Relaxed structures: Ga5AlN6

A uniaxial stress strained Ga5AlN6 along [0001]. Positive strain is tensile. The atoms and the rest of the lattice relaxed, so that the only stress is the imposed one.

Ga5AlN6 (R3), -1% uniaxial strain along [0001], relaxed in r2SCAN (VASP):
{"group": "R3", "cell": {"a": 5.508, "c": 15.33}, "sites": [["Al", "3a", 0, 0, 0.4992], ["Ga", "3a", 0, 0, 0.1651], ["Ga", "3a", 0, 0, 0.8332], ["Ga", "9b", 0.002, 0.3339, 0.3327], ["N", "3a", 0, 0, 0.2916], ["N", "3a", 0, 0, 0.6226], ["N", "3a", 0, 0, 0.9601], ["N", "9b", 0.0012, 0.3256, 0.4599]]}

Ga5AlN6 (R3), -1% uniaxial strain along [0001], relaxed in PBEsol (Quantum ESPRESSO):
{"group": "R3", "cell": {"a": 5.503, "c": 15.319}, "sites": [["Al", "3a", 0, 0, 0.4992], ["Ga", "3a", 0, 0, 0.1653], ["Ga", "3a", 0, 0, 0.8331], ["Ga", "9b", 0.0018, 0.334, 0.3328], ["N", "3a", 0, 0, 0.2918], ["N", "3a", 0, 0, 0.6229], ["N", "3a", 0, 0, 0.9599], ["N", "9b", 0.001, 0.3267, 0.4598]]}

Ga5AlN6 (R3), -0.5% uniaxial strain along [0001], relaxed in r2SCAN (VASP):
{"group": "R3", "cell": {"a": 5.502, "c": 15.407}, "sites": [["Al", "3a", 0, 0, 0.5006], ["Ga", "3a", 0, 0, 0.1666], ["Ga", "3a", 0, 0, 0.8347], ["Ga", "9b", 0.0006, 0.3354, 0.0004], ["N", "3a", 0, 0, 0.04], ["N", "3a", 0, 0, 0.3776], ["N", "3a", 0, 0, 0.7085], ["N", "9b", 0.0089, 0.341, 0.2069]]}

Ga5AlN6 (R3), -0.5% uniaxial strain along [0001], relaxed in PBEsol (Quantum ESPRESSO):
{"group": "R3", "cell": {"a": 5.497, "c": 15.396}, "sites": [["Al", "3a", 0, 0, 0.4993], ["Ga", "3a", 0, 0, 0.1655], ["Ga", "3a", 0, 0, 0.8333], ["Ga", "9b", 0.0018, 0.334, 0.333], ["N", "3a", 0, 0, 0.2916], ["N", "3a", 0, 0, 0.6227], ["N", "3a", 0, 0, 0.9597], ["N", "9b", 0.001, 0.3267, 0.4596]]}

Ga5AlN6 (R3), +0.5% uniaxial strain along [0001], relaxed in r2SCAN (VASP):
{"group": "R3", "cell": {"a": 5.492, "c": 15.562}, "sites": [["Al", "3a", 0, 0, 0.4996], ["Ga", "3a", 0, 0, 0.1656], ["Ga", "3a", 0, 0, 0.8338], ["Ga", "9b", 0.0021, 0.3339, 0.3333], ["N", "3a", 0, 0, 0.2912], ["N", "3a", 0, 0, 0.6221], ["N", "3a", 0, 0, 0.9596], ["N", "9b", 0.0012, 0.3257, 0.4594]]}

Ga5AlN6 (R3), +0.5% uniaxial strain along [0001], relaxed in PBEsol (Quantum ESPRESSO):
{"group": "R3", "cell": {"a": 5.486, "c": 15.551}, "sites": [["Al", "3a", 0, 0, 0.5004], ["Ga", "3a", 0, 0, 0.1664], ["Ga", "3a", 0, 0, 0.8342], ["Ga", "9b", 0.0007, 0.3351, 0], ["N", "3a", 0, 0, 0.0406], ["N", "3a", 0, 0, 0.3776], ["N", "3a", 0, 0, 0.7087], ["N", "9b", 0.0077, 0.34, 0.2074]]}

Ga5AlN6 (R3), +1% uniaxial strain along [0001], relaxed in r2SCAN (VASP):
{"group": "R3", "cell": {"a": 5.487, "c": 15.639}, "sites": [["Al", "3a", 0, 0, 0.5003], ["Ga", "3a", 0, 0, 0.1661], ["Ga", "3a", 0, 0, 0.8342], ["Ga", "9b", 0.0006, 0.3354, 0.9999], ["N", "3a", 0, 0, 0.0406], ["N", "3a", 0, 0, 0.3781], ["N", "3a", 0, 0, 0.7089], ["N", "9b", 0.0089, 0.341, 0.2074]]}

Ga5AlN6 (R3), +1% uniaxial strain along [0001], relaxed in PBEsol (Quantum ESPRESSO):
{"group": "R3", "cell": {"a": 5.481, "c": 15.628}, "sites": [["Al", "3a", 0, 0, 0.4997], ["Ga", "3a", 0, 0, 0.166], ["Ga", "3a", 0, 0, 0.8338], ["Ga", "9b", 0.0018, 0.334, 0.3334], ["N", "3a", 0, 0, 0.2912], ["N", "3a", 0, 0, 0.6222], ["N", "3a", 0, 0, 0.9592], ["N", "9b", 0.001, 0.3267, 0.4592]]}

Ga5AlN6 (R3), +1% uniaxial strain along [0001], other dimensions held, relaxed in r2SCAN (VASP):
{"group": "R3", "cell": {"a": 5.497, "c": 15.639}, "sites": [["Al", "3a", 0, 0, 0.5003], ["Ga", "3a", 0, 0, 0.1662], ["Ga", "3a", 0, 0, 0.8342], ["Ga", "9b", 0.0006, 0.3353, 0], ["N", "3a", 0, 0, 0.0405], ["N", "3a", 0, 0, 0.378], ["N", "3a", 0, 0, 0.7089], ["N", "9b", 0.0089, 0.341, 0.2073]]}

Ga5AlN6 (R3), +1% uniaxial strain along [0001], other dimensions held, relaxed in PBEsol (Quantum ESPRESSO):
{"group": "R3", "cell": {"a": 5.491, "c": 15.628}, "sites": [["Al", "3a", 0, 0, 0.5003], ["Ga", "3a", 0, 0, 0.1663], ["Ga", "3a", 0, 0, 0.834], ["Ga", "9b", 0.0007, 0.3351, 0.9999], ["N", "3a", 0, 0, 0.0407], ["N", "3a", 0, 0, 0.3777], ["N", "3a", 0, 0, 0.7087], ["N", "9b", 0.0076, 0.34, 0.2075]]}
